Relaxed structures: CeO2

Biaxial strain was applied to CeO2 in the (111) plane. Positive strain is tensile. The atoms and the rest of the lattice relaxed, so that the only stress is the imposed one.

CeO2 (Fm-3m), relaxed in optPBE-vdW (VASP):
{"group": "Fm-3m", "cell": {"a": 5.484}, "sites": [["Ce", "4a", 0, 0, 0], ["O", "8c", 0.25, 0.25, 0.25]]}

CeO2 (Fm-3m), relaxed in PBEsol+D3(BJ) (GPAW):
{"group": "Fm-3m", "cell": {"a": 5.376}, "sites": [["Ce", "4a", 0, 0, 0], ["O", "8c", 0.25, 0.25, 0.25]]}

CeO2 (Fm-3m), +0.5% biaxial strain in the (111) plane, relaxed in r2SCAN (VASP):
{"group": "R-3m", "cell": {"a": 3.862, "c": 9.359}, "sites": [["Ce", "3a", 0, 0, 0], ["O", "6c", 0, 0, 0.2502]]}

CeO2 (Fm-3m), +0.5% biaxial strain in the (111) plane, relaxed in optPBE-vdW (VASP):
{"group": "R-3m", "cell": {"a": 3.897, "c": 9.443}, "sites": [["Ce", "3a", 0, 0, 0], ["O", "6c", 0, 0, 0.2502]]}

CeO2 (Fm-3m), +0.5% biaxial strain in the (111) plane, relaxed in PBEsol+D3(BJ) (GPAW):
{"group": "R-3m", "cell": {"a": 3.82, "c": 9.26}, "sites": [["Ce", "3a", 0, 0, 0], ["O", "6c", 0, 0, 0.2503]]}

CeO2 (Fm-3m), +0.5% biaxial strain in the (111) plane, relaxed in LAK (VASP):
{"group": "R-3m", "cell": {"a": 3.903, "c": 9.456}, "sites": [["Ce", "3a", 0, 0, 0], ["O", "6c", 0, 0, 0.2501]]}

CeO2 (Fm-3m), +0.5% biaxial strain in the (111) plane, relaxed in HSE06 (VASP):
{"group": "R-3m", "cell": {"a": 3.834, "c": 9.288}, "sites": [["Ce", "3a", 0, 0, 0], ["O", "6c", 0, 0, 0.2501]]}

CeO2 (Fm-3m), +1% biaxial strain in the (111) plane, relaxed in r2SCAN (VASP):
{"group": "R-3m", "cell": {"a": 3.882, "c": 9.307}, "sites": [["Ce", "3a", 0, 0, 0], ["O", "6c", 0, 0, 0.2503]]}

CeO2 (Fm-3m), +1% biaxial strain in the (111) plane, relaxed in optPBE-vdW (VASP):
{"group": "R-3m", "cell": {"a": 3.916, "c": 9.39}, "sites": [["Ce", "3a", 0, 0, 0], ["O", "6c", 0, 0, 0.2503]]}

CeO2 (Fm-3m), +1% biaxial strain in the (111) plane, relaxed in PBEsol+D3(BJ) (GPAW):
{"group": "R-3m", "cell": {"a": 3.839, "c": 9.21}, "sites": [["Ce", "3a", 0, 0, 0], ["O", "6c", 0, 0, 0.2505]]}

CeO2 (Fm-3m), +1% biaxial strain in the (111) plane, relaxed in LAK (VASP):
{"group": "R-3m", "cell": {"a": 3.923, "c": 9.399}, "sites": [["Ce", "3a", 0, 0, 0], ["O", "6c", 0, 0, 0.2501]]}

CeO2 (Fm-3m), +1% biaxial strain in the (111) plane, relaxed in HSE06 (VASP):
{"group": "R-3m", "cell": {"a": 3.853, "c": 9.234}, "sites": [["Ce", "3a", 0, 0, 0], ["O", "6c", 0, 0, 0.2502]]}

CeO2 (Fm-3m), +1.5% biaxial strain in the (111) plane, relaxed in r2SCAN (VASP):
{"group": "R-3m", "cell": {"a": 3.901, "c": 9.255}, "sites": [["Ce", "3a", 0, 0, 0], ["O", "6c", 0, 0, 0.2504]]}

CeO2 (Fm-3m), +1.5% biaxial strain in the (111) plane, relaxed in optPBE-vdW (VASP):
{"group": "R-3m", "cell": {"a": 3.936, "c": 9.337}, "sites": [["Ce", "3a", 0, 0, 0], ["O", "6c", 0, 0, 0.2505]]}

CeO2 (Fm-3m), +1.5% biaxial strain in the (111) plane, relaxed in PBEsol+D3(BJ) (GPAW):
{"group": "R-3m", "cell": {"a": 3.858, "c": 9.162}, "sites": [["Ce", "3a", 0, 0, 0], ["O", "6c", 0, 0, 0.2508]]}

CeO2 (Fm-3m), +1.5% biaxial strain in the (111) plane, relaxed in LAK (VASP):
{"group": "R-3m", "cell": {"a": 3.942, "c": 9.343}, "sites": [["Ce", "3a", 0, 0, 0], ["O", "6c", 0, 0, 0.2502]]}

CeO2 (Fm-3m), +1.5% biaxial strain in the (111) plane, relaxed in HSE06 (VASP):
{"group": "R-3m", "cell": {"a": 3.872, "c": 9.179}, "sites": [["Ce", "3a", 0, 0, 0], ["O", "6c", 0, 0, 0.2503]]}

CeO2 (Fm-3m), +1.5% biaxial strain in the (111) plane, other dimensions held, relaxed in r2SCAN (VASP):
{"group": "R-3m", "cell": {"a": 3.901, "c": 9.414}, "sites": [["Ce", "3a", 0, 0, 0], ["O", "6c", 0, 0, 0.2501]]}

CeO2 (Fm-3m), +1.5% biaxial strain in the (111) plane, other dimensions held, relaxed in optPBE-vdW (VASP):
{"group": "R-3m", "cell": {"a": 3.936, "c": 9.498}, "sites": [["Ce", "3a", 0, 0, 0], ["O", "6c", 0, 0, 0.2501]]}

CeO2 (Fm-3m), +1.5% biaxial strain in the (111) plane, other dimensions held, relaxed in PBEsol+D3(BJ) (GPAW):
{"group": "R-3m", "cell": {"a": 3.858, "c": 9.311}, "sites": [["Ce", "3a", 0, 0, 0], ["O", "6c", 0, 0, 0.2503]]}

CeO2 (Fm-3m), +1.5% biaxial strain in the (111) plane, other dimensions held, relaxed in LAK (VASP):
{"group": "R-3m", "cell": {"a": 3.942, "c": 9.514}, "sites": [["Ce", "3a", 0, 0, 0], ["O", "6c", 0, 0, 0.25]]}

CeO2 (Fm-3m), +1.5% biaxial strain in the (111) plane, other dimensions held, relaxed in HSE06 (VASP):
{"group": "R-3m", "cell": {"a": 3.872, "c": 9.344}, "sites": [["Ce", "3a", 0, 0, 0], ["O", "6c", 0, 0, 0.25]]}
